Tetragonal Sr4CaS5 from first principles

The starting structure is a calculated one from the Alexandria database (agm006098340).

How was it computed?
The geometry is from HSE06 (our DFT code, 420 eV cutoff) under symmetry constraints. Single-point runs followed with mBEEF (VASP). Values from r2SCAN (our DFT code) and the machine-learned potential PET-OMAD-S follow a separate relaxation.

Computing times, on virtual CPUs of a shared AMD EPYC server
Method | k-points | One run
HSE06 (our DFT code) | 6×6×6 | 40 s on 8 CPUs
HSE06 (VASP) | 4×4×4 | not given
r2SCAN (our DFT code) | 6×6×6 | 58 s on 1 CPU
mBEEF (VASP) | 6×6×6 | not given
r2SCAN+rVV10 (our DFT code) | 6×6×6 | 27 s on 1 CPU
HISS (our DFT code) | 4×4×4 | 54 s on 2 CPUs
PET-OMAD-S | n/a | under 1 s on 1 CPU
One run is the wall time to compute the 10-atom cell from scratch, at fixed geometry with those k-points, plus any analysis of its bands, orbitals and charges, which differs between methods. Semilocal runs correct the energies, forces and stresses of HSE06 (VASP) and HISS (our DFT code) for a coarse k-mesh, and a single run's time leaves them out.

The formation energy's elemental references include the S8 molecule. mBEEF is a meta-GGA that was fitted to molecules, solids and adsorption together. mBEEF typically makes a semiconductor's gap 0.5 eV too narrow.

Where are the atoms?
The crystal is tetragonal (I4/mmm). Its primitive cell in extended XYZ format, in Å:
10
Lattice="0 -4.2281 0 -4.2281 0 0 2.1141 -2.1141 -14.9169" pbc="T T T"
S -2.114 -2.114 0
S -2.114 -2.114 -12.025
S 0 -4.228 -2.892
S -2.114 -2.114 -5.954
S 0 -4.228 -8.963
Ca 0 0 0
Sr -2.114 -2.114 -8.978
Sr 0 -4.228 -5.939
Sr -2.114 -2.114 -2.928
Sr 0 -4.228 -11.988

Sr has 6 S at 2.93 to 3.05 Å; Ca has 6 S at 2.89 to 2.99 Å.

What is known of its stability?
At 0 K, PBEsol in our DFT code finds no imaginary vibration at the zone centre.

What does the calculation predict?
Band gap (eV): HSE06 gives 3.44, r2SCAN gives 2.89, mBEEF gives 3.28
Formation energy (eV/atom): HSE06 gives −2.320, r2SCAN gives −2.472, PET-OMAD-S gives −2.198
Volume per atom (Å³): HSE06 gives 26.67, r2SCAN gives 26.75, PET-OMAD-S gives 25.80
Bulk modulus (GPa): PET-OMAD-S gives 53
Harmonic-mean hole mass (m_e): r2SCAN gives 0.57, mBEEF gives 0.62
Shear modulus (GPa): PET-OMAD-S gives 33

In HSE06 the gap is indirect; the valence edge is mainly S p; the conduction edge is mainly Sr d.